Relaxed structures: TiMoSi2C4

In TiMoSi2C4, every Ti atom was replaced by Zr, Nb, Hf or Ta. Each began in the structure of TiMoSi2C4, and the atoms and the lattice relaxed within its symmetry.

TiMoSi2C4 (P3m1), relaxed in r2SCAN (our DFT code):
{"group": "P3m1", "cell": {"a": 3.164, "c": 10.787}, "sites": [["C", "1a", 0, 0, 0.4865], ["C", "1a", 0, 0, 0.9924], ["C", "1b", "1/3", "2/3", 0.2586], ["C", "1c", "2/3", "1/3", 0.764], ["Mo", "1a", 0, 0, 0.6835], ["Si", "1b", "1/3", "2/3", 0.4336], ["Si", "1c", "2/3", "1/3", 0.9431], ["Ti", "1a", 0, 0, 0.1903]]}

TiMoSi2C4 (P3m1), relaxed in PBEsol (our DFT code):
{"group": "P3m1", "cell": {"a": 3.147, "c": 10.778}, "sites": [["C", "1a", 0, 0, 0.4874], ["C", "1a", 0, 0, 0.9926], ["C", "1b", "1/3", "2/3", 0.2586], ["C", "1c", "2/3", "1/3", 0.764], ["Mo", "1a", 0, 0, 0.6825], ["Si", "1b", "1/3", "2/3", 0.4338], ["Si", "1c", "2/3", "1/3", 0.9437], ["Ti", "1a", 0, 0, 0.1894]]}

TiMoSi2C4 (P3m1), relaxed in mBEEF (VASP):
{"group": "P3m1", "cell": {"a": 3.155, "c": 10.764}, "sites": [["C", "1a", 0, 0, 0.486], ["C", "1a", 0, 0, 0.9926], ["C", "1b", "1/3", "2/3", 0.2587], ["C", "1c", "2/3", "1/3", 0.7643], ["Mo", "1a", 0, 0, 0.683], ["Si", "1b", "1/3", "2/3", 0.4338], ["Si", "1c", "2/3", "1/3", 0.943], ["Ti", "1a", 0, 0, 0.1906]]}

TiMoSi2C4 (P3m1), relaxed in r2SCAN+SOC (our DFT code):
{"group": "P3m1", "cell": {"a": 3.163, "c": 10.791}, "sites": [["C", "1a", 0, 0, 0.4865], ["C", "1a", 0, 0, 0.9925], ["C", "1b", "1/3", "2/3", 0.2585], ["C", "1c", "2/3", "1/3", 0.7641], ["Mo", "1a", 0, 0, 0.6835], ["Si", "1b", "1/3", "2/3", 0.4336], ["Si", "1c", "2/3", "1/3", 0.9431], ["Ti", "1a", 0, 0, 0.1902]]}

TiMoSi2C4 (P3m1), relaxed in HSE06 (our DFT code):
{"group": "P3m1", "cell": {"a": 3.152, "c": 10.756}, "sites": [["C", "1a", 0, 0, 0.4869], ["C", "1a", 0, 0, 0.9929], ["C", "1b", "1/3", "2/3", 0.2578], ["C", "1c", "2/3", "1/3", 0.7634], ["Mo", "1a", 0, 0, 0.6835], ["Si", "1b", "1/3", "2/3", 0.4339], ["Si", "1c", "2/3", "1/3", 0.9431], ["Ti", "1a", 0, 0, 0.1905]]}

TiMoSi2C4 (P3m1), relaxed in HISS (our DFT code):
{"group": "P3m1", "cell": {"a": 3.142, "c": 10.703}, "sites": [["C", "1a", 0, 0, 0.4863], ["C", "1a", 0, 0, 0.9929], ["C", "1b", "1/3", "2/3", 0.2574], ["C", "1c", "2/3", "1/3", 0.7634], ["Mo", "1a", 0, 0, 0.684], ["Si", "1b", "1/3", "2/3", 0.4338], ["Si", "1c", "2/3", "1/3", 0.9431], ["Ti", "1a", 0, 0, 0.1911]]}

TiMoSi2C4 (P3m1), relaxed in LDA (SIESTA):
{"group": "P3m1", "cell": {"a": 3.137, "c": 10.755}, "sites": [["C", "1a", 0, 0, 0.4876], ["C", "1a", 0, 0, 0.9935], ["C", "1b", "1/3", "2/3", 0.258], ["C", "1c", "2/3", "1/3", 0.7643], ["Mo", "1a", 0, 0, 0.6821], ["Si", "1b", "1/3", "2/3", 0.4333], ["Si", "1c", "2/3", "1/3", 0.944], ["Ti", "1a", 0, 0, 0.1891]]}

ZrMoSi2C4 (P3m1), relaxed in r2SCAN (our DFT code):
{"group": "P3m1", "cell": {"a": 3.227, "c": 11.07}, "sites": [["C", "1a", 0, 0, 0.4934], ["C", "1a", 0, 0, 0.9794], ["C", "1b", "1/3", "2/3", 0.2732], ["C", "1c", "2/3", "1/3", 0.7585], ["Mo", "1a", 0, 0, 0.6843], ["Si", "1b", "1/3", "2/3", 0.4426], ["Si", "1c", "2/3", "1/3", 0.9319], ["Zr", "1a", 0, 0, 0.1887]]}

ZrMoSi2C4 (P3m1), relaxed in PBEsol (our DFT code):
{"group": "P3m1", "cell": {"a": 3.207, "c": 11.057}, "sites": [["C", "1a", 0, 0, 0.4944], ["C", "1a", 0, 0, 0.9792], ["C", "1b", "1/3", "2/3", 0.2734], ["C", "1c", "2/3", "1/3", 0.7584], ["Mo", "1a", 0, 0, 0.6835], ["Si", "1b", "1/3", "2/3", 0.4431], ["Si", "1c", "2/3", "1/3", 0.9324], ["Zr", "1a", 0, 0, 0.1875]]}

ZrMoSi2C4 (P3m1), relaxed in mBEEF (VASP):
{"group": "P3m1", "cell": {"a": 3.217, "c": 11.044}, "sites": [["C", "1a", 0, 0, 0.4925], ["C", "1a", 0, 0, 0.9803], ["C", "1b", "1/3", "2/3", 0.2729], ["C", "1c", "2/3", "1/3", 0.759], ["Mo", "1a", 0, 0, 0.6838], ["Si", "1b", "1/3", "2/3", 0.4425], ["Si", "1c", "2/3", "1/3", 0.9321], ["Zr", "1a", 0, 0, 0.189]]}

ZrMoSi2C4 (P3m1), relaxed in r2SCAN+SOC (our DFT code):
{"group": "P3m1", "cell": {"a": 3.227, "c": 11.07}, "sites": [["C", "1a", 0, 0, 0.4934], ["C", "1a", 0, 0, 0.9795], ["C", "1b", "1/3", "2/3", 0.2731], ["C", "1c", "2/3", "1/3", 0.7586], ["Mo", "1a", 0, 0, 0.6843], ["Si", "1b", "1/3", "2/3", 0.4426], ["Si", "1c", "2/3", "1/3", 0.9318], ["Zr", "1a", 0, 0, 0.1887]]}

ZrMoSi2C4 (P3m1), relaxed in HSE06 (our DFT code):
{"group": "P3m1", "cell": {"a": 3.215, "c": 11.037}, "sites": [["C", "1a", 0, 0, 0.4937], ["C", "1a", 0, 0, 0.9798], ["C", "1b", "1/3", "2/3", 0.2725], ["C", "1c", "2/3", "1/3", 0.7579], ["Mo", "1a", 0, 0, 0.6842], ["Si", "1b", "1/3", "2/3", 0.4428], ["Si", "1c", "2/3", "1/3", 0.9318], ["Zr", "1a", 0, 0, 0.1891]]}

ZrMoSi2C4 (P3m1), relaxed in HISS (our DFT code):
{"group": "P3m1", "cell": {"a": 3.208, "c": 10.984}, "sites": [["C", "1a", 0, 0, 0.4933], ["C", "1a", 0, 0, 0.9798], ["C", "1b", "1/3", "2/3", 0.2723], ["C", "1c", "2/3", "1/3", 0.7578], ["Mo", "1a", 0, 0, 0.6846], ["Si", "1b", "1/3", "2/3", 0.4427], ["Si", "1c", "2/3", "1/3", 0.9316], ["Zr", "1a", 0, 0, 0.1899]]}

ZrMoSi2C4 (P3m1), relaxed in LDA (SIESTA):
{"group": "P3m1", "cell": {"a": 3.198, "c": 11.032}, "sites": [["C", "1a", 0, 0, 0.4946], ["C", "1a", 0, 0, 0.9801], ["C", "1b", "1/3", "2/3", 0.2729], ["C", "1c", "2/3", "1/3", 0.7587], ["Mo", "1a", 0, 0, 0.6833], ["Si", "1b", "1/3", "2/3", 0.4427], ["Si", "1c", "2/3", "1/3", 0.9329], ["Zr", "1a", 0, 0, 0.1869]]}

NbMoSi2C4 (P3m1), relaxed in r2SCAN (our DFT code):
{"group": "P3m1", "cell": {"a": 3.161, "c": 11.077}, "sites": [["C", "1a", 0, 0, 0.4873], ["C", "1a", 0, 0, 0.9885], ["C", "1b", "1/3", "2/3", 0.2659], ["C", "1c", "2/3", "1/3", 0.7632], ["Mo", "1a", 0, 0, 0.6811], ["Nb", "1a", 0, 0, 0.1851], ["Si", "1b", "1/3", "2/3", 0.4414], ["Si", "1c", "2/3", "1/3", 0.9395]]}

NbMoSi2C4 (P3m1), relaxed in PBEsol (our DFT code):
{"group": "P3m1", "cell": {"a": 3.141, "c": 11.077}, "sites": [["C", "1a", 0, 0, 0.4883], ["C", "1a", 0, 0, 0.9894], ["C", "1b", "1/3", "2/3", 0.2664], ["C", "1c", "2/3", "1/3", 0.7633], ["Mo", "1a", 0, 0, 0.6798], ["Nb", "1a", 0, 0, 0.1839], ["Si", "1b", "1/3", "2/3", 0.4417], ["Si", "1c", "2/3", "1/3", 0.9393]]}

NbMoSi2C4 (P3m1), relaxed in mBEEF (VASP):
{"group": "P3m1", "cell": {"a": 3.149, "c": 11.039}, "sites": [["C", "1a", 0, 0, 0.4866], ["C", "1a", 0, 0, 0.9887], ["C", "1b", "1/3", "2/3", 0.2658], ["C", "1c", "2/3", "1/3", 0.7637], ["Mo", "1a", 0, 0, 0.6807], ["Nb", "1a", 0, 0, 0.1849], ["Si", "1b", "1/3", "2/3", 0.4417], ["Si", "1c", "2/3", "1/3", 0.94]]}

NbMoSi2C4 (P3m1), relaxed in r2SCAN+SOC (our DFT code):
{"group": "P3m1", "cell": {"a": 3.161, "c": 11.077}, "sites": [["C", "1a", 0, 0, 0.4873], ["C", "1a", 0, 0, 0.9886], ["C", "1b", "1/3", "2/3", 0.2659], ["C", "1c", "2/3", "1/3", 0.7632], ["Mo", "1a", 0, 0, 0.681], ["Nb", "1a", 0, 0, 0.1851], ["Si", "1b", "1/3", "2/3", 0.4414], ["Si", "1c", "2/3", "1/3", 0.9395]]}

NbMoSi2C4 (P3m1), relaxed in HSE06 (our DFT code):
{"group": "P3m1", "cell": {"a": 3.149, "c": 11.043}, "sites": [["C", "1a", 0, 0, 0.487], ["C", "1a", 0, 0, 0.9898], ["C", "1b", "1/3", "2/3", 0.2647], ["C", "1c", "2/3", "1/3", 0.7625], ["Mo", "1a", 0, 0, 0.6808], ["Nb", "1a", 0, 0, 0.1855], ["Si", "1b", "1/3", "2/3", 0.4418], ["Si", "1c", "2/3", "1/3", 0.94]]}

NbMoSi2C4 (P3m1), relaxed in HISS (our DFT code):
{"group": "P3m1", "cell": {"a": 3.144, "c": 10.981}, "sites": [["C", "1a", 0, 0, 0.4869], ["C", "1a", 0, 0, 0.9889], ["C", "1b", "1/3", "2/3", 0.2644], ["C", "1c", "2/3", "1/3", 0.7619], ["Mo", "1a", 0, 0, 0.6818], ["Nb", "1a", 0, 0, 0.1863], ["Si", "1b", "1/3", "2/3", 0.4417], ["Si", "1c", "2/3", "1/3", 0.9402]]}

NbMoSi2C4 (P3m1), relaxed in LDA (SIESTA):
{"group": "P3m1", "cell": {"a": 3.132, "c": 11.064}, "sites": [["C", "1a", 0, 0, 0.4893], ["C", "1a", 0, 0, 0.9894], ["C", "1b", "1/3", "2/3", 0.2668], ["C", "1c", "2/3", "1/3", 0.7633], ["Mo", "1a", 0, 0, 0.6797], ["Nb", "1a", 0, 0, 0.1834], ["Si", "1b", "1/3", "2/3", 0.4414], ["Si", "1c", "2/3", "1/3", 0.9388]]}

HfMoSi2C4 (P3m1), relaxed in r2SCAN (our DFT code):
{"group": "P3m1", "cell": {"a": 3.222, "c": 11.001}, "sites": [["C", "1a", 0, 0, 0.4922], ["C", "1a", 0, 0, 0.9824], ["C", "1b", "1/3", "2/3", 0.2702], ["C", "1c", "2/3", "1/3", 0.7595], ["Hf", "1a", 0, 0, 0.1889], ["Mo", "1a", 0, 0, 0.6844], ["Si", "1b", "1/3", "2/3", 0.4407], ["Si", "1c", "2/3", "1/3", 0.9337]]}

HfMoSi2C4 (P3m1), relaxed in PBEsol (our DFT code):
{"group": "P3m1", "cell": {"a": 3.204, "c": 10.997}, "sites": [["C", "1a", 0, 0, 0.4933], ["C", "1a", 0, 0, 0.9819], ["C", "1b", "1/3", "2/3", 0.2708], ["C", "1c", "2/3", "1/3", 0.7592], ["Hf", "1a", 0, 0, 0.1876], ["Mo", "1a", 0, 0, 0.6835], ["Si", "1b", "1/3", "2/3", 0.4414], ["Si", "1c", "2/3", "1/3", 0.9342]]}

HfMoSi2C4 (P3m1), relaxed in mBEEF (VASP):
{"group": "P3m1", "cell": {"a": 3.21, "c": 10.969}, "sites": [["C", "1a", 0, 0, 0.4912], ["C", "1a", 0, 0, 0.9833], ["C", "1b", "1/3", "2/3", 0.2698], ["C", "1c", "2/3", "1/3", 0.76], ["Hf", "1a", 0, 0, 0.1892], ["Mo", "1a", 0, 0, 0.6838], ["Si", "1b", "1/3", "2/3", 0.4406], ["Si", "1c", "2/3", "1/3", 0.9341]]}

HfMoSi2C4 (P3m1), relaxed in r2SCAN+SOC (our DFT code):
{"group": "P3m1", "cell": {"a": 3.221, "c": 11.002}, "sites": [["C", "1a", 0, 0, 0.4922], ["C", "1a", 0, 0, 0.9826], ["C", "1b", "1/3", "2/3", 0.27], ["C", "1c", "2/3", "1/3", 0.7596], ["Hf", "1a", 0, 0, 0.1889], ["Mo", "1a", 0, 0, 0.6843], ["Si", "1b", "1/3", "2/3", 0.4406], ["Si", "1c", "2/3", "1/3", 0.9338]]}

HfMoSi2C4 (P3m1), relaxed in HSE06 (our DFT code):
{"group": "P3m1", "cell": {"a": 3.214, "c": 10.987}, "sites": [["C", "1a", 0, 0, 0.4931], ["C", "1a", 0, 0, 0.9819], ["C", "1b", "1/3", "2/3", 0.2705], ["C", "1c", "2/3", "1/3", 0.7585], ["Hf", "1a", 0, 0, 0.1891], ["Mo", "1a", 0, 0, 0.6843], ["Si", "1b", "1/3", "2/3", 0.4415], ["Si", "1c", "2/3", "1/3", 0.933]]}

HfMoSi2C4 (P3m1), relaxed in HISS (our DFT code):
{"group": "P3m1", "cell": {"a": 3.206, "c": 10.934}, "sites": [["C", "1a", 0, 0, 0.4926], ["C", "1a", 0, 0, 0.9819], ["C", "1b", "1/3", "2/3", 0.2703], ["C", "1c", "2/3", "1/3", 0.7584], ["Hf", "1a", 0, 0, 0.1898], ["Mo", "1a", 0, 0, 0.6848], ["Si", "1b", "1/3", "2/3", 0.4413], ["Si", "1c", "2/3", "1/3", 0.9329]]}

HfMoSi2C4 (P3m1), relaxed in LDA (SIESTA):
{"group": "P3m1", "cell": {"a": 3.192, "c": 10.97}, "sites": [["C", "1a", 0, 0, 0.4933], ["C", "1a", 0, 0, 0.983], ["C", "1b", "1/3", "2/3", 0.2701], ["C", "1c", "2/3", "1/3", 0.7595], ["Hf", "1a", 0, 0, 0.1873], ["Mo", "1a", 0, 0, 0.6832], ["Si", "1b", "1/3", "2/3", 0.4408], ["Si", "1c", "2/3", "1/3", 0.9348]]}

TaMoSi2C4 (P3m1), relaxed in r2SCAN (our DFT code):
{"group": "P3m1", "cell": {"a": 3.162, "c": 11.059}, "sites": [["C", "1a", 0, 0, 0.4868], ["C", "1a", 0, 0, 0.9895], ["C", "1b", "1/3", "2/3", 0.2649], ["C", "1c", "2/3", "1/3", 0.7633], ["Mo", "1a", 0, 0, 0.6813], ["Si", "1b", "1/3", "2/3", 0.4414], ["Si", "1c", "2/3", "1/3", 0.9398], ["Ta", "1a", 0, 0, 0.1849]]}

TaMoSi2C4 (P3m1), relaxed in PBEsol (our DFT code):
{"group": "P3m1", "cell": {"a": 3.144, "c": 11.066}, "sites": [["C", "1a", 0, 0, 0.4877], ["C", "1a", 0, 0, 0.9902], ["C", "1b", "1/3", "2/3", 0.2656], ["C", "1c", "2/3", "1/3", 0.7634], ["Mo", "1a", 0, 0, 0.6799], ["Si", "1b", "1/3", "2/3", 0.4419], ["Si", "1c", "2/3", "1/3", 0.9393], ["Ta", "1a", 0, 0, 0.184]]}

TaMoSi2C4 (P3m1), relaxed in mBEEF (VASP):
{"group": "P3m1", "cell": {"a": 3.149, "c": 11.027}, "sites": [["C", "1a", 0, 0, 0.4861], ["C", "1a", 0, 0, 0.9897], ["C", "1b", "1/3", "2/3", 0.2647], ["C", "1c", "2/3", "1/3", 0.764], ["Mo", "1a", 0, 0, 0.6809], ["Si", "1b", "1/3", "2/3", 0.4417], ["Si", "1c", "2/3", "1/3", 0.9403], ["Ta", "1a", 0, 0, 0.1845]]}

TaMoSi2C4 (P3m1), relaxed in r2SCAN+SOC (our DFT code):
{"group": "P3m1", "cell": {"a": 3.16, "c": 11.064}, "sites": [["C", "1a", 0, 0, 0.4869], ["C", "1a", 0, 0, 0.9895], ["C", "1b", "1/3", "2/3", 0.265], ["C", "1c", "2/3", "1/3", 0.7634], ["Mo", "1a", 0, 0, 0.6813], ["Si", "1b", "1/3", "2/3", 0.4414], ["Si", "1c", "2/3", "1/3", 0.9398], ["Ta", "1a", 0, 0, 0.1848]]}

TaMoSi2C4 (P3m1), relaxed in HSE06 (our DFT code):
{"group": "P3m1", "cell": {"a": 3.153, "c": 11.043}, "sites": [["C", "1a", 0, 0, 0.4873], ["C", "1a", 0, 0, 0.9897], ["C", "1b", "1/3", "2/3", 0.2646], ["C", "1c", "2/3", "1/3", 0.7623], ["Mo", "1a", 0, 0, 0.6812], ["Si", "1b", "1/3", "2/3", 0.4421], ["Si", "1c", "2/3", "1/3", 0.9398], ["Ta", "1a", 0, 0, 0.1852]]}

TaMoSi2C4 (P3m1), relaxed in HISS (our DFT code):
{"group": "P3m1", "cell": {"a": 3.145, "c": 10.987}, "sites": [["C", "1a", 0, 0, 0.4872], ["C", "1a", 0, 0, 0.9889], ["C", "1b", "1/3", "2/3", 0.2644], ["C", "1c", "2/3", "1/3", 0.7619], ["Mo", "1a", 0, 0, 0.682], ["Si", "1b", "1/3", "2/3", 0.4419], ["Si", "1c", "2/3", "1/3", 0.94], ["Ta", "1a", 0, 0, 0.1857]]}

TaMoSi2C4 (P3m1), relaxed in LDA (SIESTA):
{"group": "P3m1", "cell": {"a": 3.133, "c": 11.037}, "sites": [["C", "1a", 0, 0, 0.4881], ["C", "1a", 0, 0, 0.9912], ["C", "1b", "1/3", "2/3", 0.265], ["C", "1c", "2/3", "1/3", 0.7636], ["Mo", "1a", 0, 0, 0.6797], ["Si", "1b", "1/3", "2/3", 0.4413], ["Si", "1c", "2/3", "1/3", 0.9393], ["Ta", "1a", 0, 0, 0.1838]]}

HfMoSi2C4 (P3m1), held on the lattice of TiMoSi2C4, relaxed in r2SCAN (our DFT code):
{"group": "P3m1", "cell": {"a": 3.164, "c": 10.788}, "sites": [["C", "1a", 0, 0, 0.4913], ["C", "1a", 0, 0, 0.9818], ["C", "1b", "1/3", "2/3", 0.2706], ["C", "1c", "2/3", "1/3", 0.7606], ["Hf", "1a", 0, 0, 0.1878], ["Mo", "1a", 0, 0, 0.684], ["Si", "1b", "1/3", "2/3", 0.4414], ["Si", "1c", "2/3", "1/3", 0.9346]]}

HfMoSi2C4 (P3m1), held on the lattice of TiMoSi2C4, relaxed in PBEsol (our DFT code):
{"group": "P3m1", "cell": {"a": 3.147, "c": 10.778}, "sites": [["C", "1a", 0, 0, 0.4923], ["C", "1a", 0, 0, 0.9813], ["C", "1b", "1/3", "2/3", 0.2711], ["C", "1c", "2/3", "1/3", 0.7606], ["Hf", "1a", 0, 0, 0.1864], ["Mo", "1a", 0, 0, 0.6833], ["Si", "1b", "1/3", "2/3", 0.442], ["Si", "1c", "2/3", "1/3", 0.9352]]}

HfMoSi2C4 (P3m1), held on the lattice of TiMoSi2C4, relaxed in mBEEF (VASP):
{"group": "P3m1", "cell": {"a": 3.155, "c": 10.765}, "sites": [["C", "1a", 0, 0, 0.4904], ["C", "1a", 0, 0, 0.9827], ["C", "1b", "1/3", "2/3", 0.2703], ["C", "1c", "2/3", "1/3", 0.761], ["Hf", "1a", 0, 0, 0.1882], ["Mo", "1a", 0, 0, 0.6834], ["Si", "1b", "1/3", "2/3", 0.4413], ["Si", "1c", "2/3", "1/3", 0.9347]]}

HfMoSi2C4 (P3m1), held on the lattice of TiMoSi2C4, relaxed in r2SCAN+SOC (our DFT code):
{"group": "P3m1", "cell": {"a": 3.163, "c": 10.79}, "sites": [["C", "1a", 0, 0, 0.4912], ["C", "1a", 0, 0, 0.982], ["C", "1b", "1/3", "2/3", 0.2704], ["C", "1c", "2/3", "1/3", 0.7607], ["Hf", "1a", 0, 0, 0.1877], ["Mo", "1a", 0, 0, 0.684], ["Si", "1b", "1/3", "2/3", 0.4413], ["Si", "1c", "2/3", "1/3", 0.9347]]}

HfMoSi2C4 (P3m1), held on the lattice of TiMoSi2C4, relaxed in HSE06 (our DFT code):
{"group": "P3m1", "cell": {"a": 3.152, "c": 10.755}, "sites": [["C", "1a", 0, 0, 0.4921], ["C", "1a", 0, 0, 0.9814], ["C", "1b", "1/3", "2/3", 0.2709], ["C", "1c", "2/3", "1/3", 0.7597], ["Hf", "1a", 0, 0, 0.1879], ["Mo", "1a", 0, 0, 0.684], ["Si", "1b", "1/3", "2/3", 0.442], ["Si", "1c", "2/3", "1/3", 0.9339]]}

HfMoSi2C4 (P3m1), held on the lattice of TiMoSi2C4, relaxed in HISS (our DFT code):
{"group": "P3m1", "cell": {"a": 3.143, "c": 10.702}, "sites": [["C", "1a", 0, 0, 0.4917], ["C", "1a", 0, 0, 0.9815], ["C", "1b", "1/3", "2/3", 0.2706], ["C", "1c", "2/3", "1/3", 0.7596], ["Hf", "1a", 0, 0, 0.1886], ["Mo", "1a", 0, 0, 0.6844], ["Si", "1b", "1/3", "2/3", 0.4418], ["Si", "1c", "2/3", "1/3", 0.9338]]}

HfMoSi2C4 (P3m1), held on the lattice of TiMoSi2C4, relaxed in LDA (SIESTA):
{"group": "P3m1", "cell": {"a": 3.137, "c": 10.755}, "sites": [["C", "1a", 0, 0, 0.4922], ["C", "1a", 0, 0, 0.9822], ["C", "1b", "1/3", "2/3", 0.2705], ["C", "1c", "2/3", "1/3", 0.7609], ["Hf", "1a", 0, 0, 0.1862], ["Mo", "1a", 0, 0, 0.6829], ["Si", "1b", "1/3", "2/3", 0.4414], ["Si", "1c", "2/3", "1/3", 0.9356]]}
